Computed properties of AuCu2SbO4 (P2/m)

The starting structure is that of PdCuO2 (Pmna), with Pd replaced by equal parts of Au and Sb in one ordered arrangement.

The geometry is from PBEsol (VASP, 520 eV cutoff) under symmetry constraints. Values from the machine-learned potential MACE-MPA-0 follow a separate relaxation.

Computing times, on virtual CPUs of a shared server
Method | k-points | One run
PBEsol (VASP) | 8×7×8 | 2.9 min on 2 CPUs
r2SCAN (VASP) | 8×7×8 | 6.8 min on 6 CPUs
MACE-MPA-0 | n/a | under 1 s on 1 CPU
One run is the wall time to compute the 8-atom cell from scratch, at fixed geometry with those k-points, plus any analysis of its bands, orbitals and charges, which differs between methods.

A machine-learned potential finds that this structure, once disturbed, distorts and gains at least 85 meV per atom. The density of states is a broadened average over interpolated bands, and can be 20% or more from the value at the Fermi level itself.

The crystal is monoclinic (P2/m). Its primitive cell in fractional coordinates:
a, b, c = 4.324, 5.508, 4.426 Å; α, β, γ = 90°, 94.53°, 90°
O 0.2198 0.2585 0.2591
O 0.7802 0.2585 0.7409
O 0.7802 0.7415 0.7409
O 0.2198 0.7415 0.2591
Cu 0 0 0.5
Cu 0 0.5 0
Sb 0.5 0 0
Au 0.5 0.5 0.5

Property | PBEsol | MACE-MPA-0
Formation energy (eV/atom) | −0.525 | n/a
Volume per atom (Å³) | 13.14 | 13.82
Density of states at E_F (states/eV per atom) | 0.50 | n/a

It has no band gap in PBEsol, and the states at the Fermi level are mainly Cu d and O p. In GPAW, PBEsol gives a formation energy of −0.442 eV/atom. Local-orbital RPBE in the program SIESTA disagrees on the formation energy, giving −0.320 eV/atom.

At 0 K, MACE-MPA-0 finds it unstable against strain.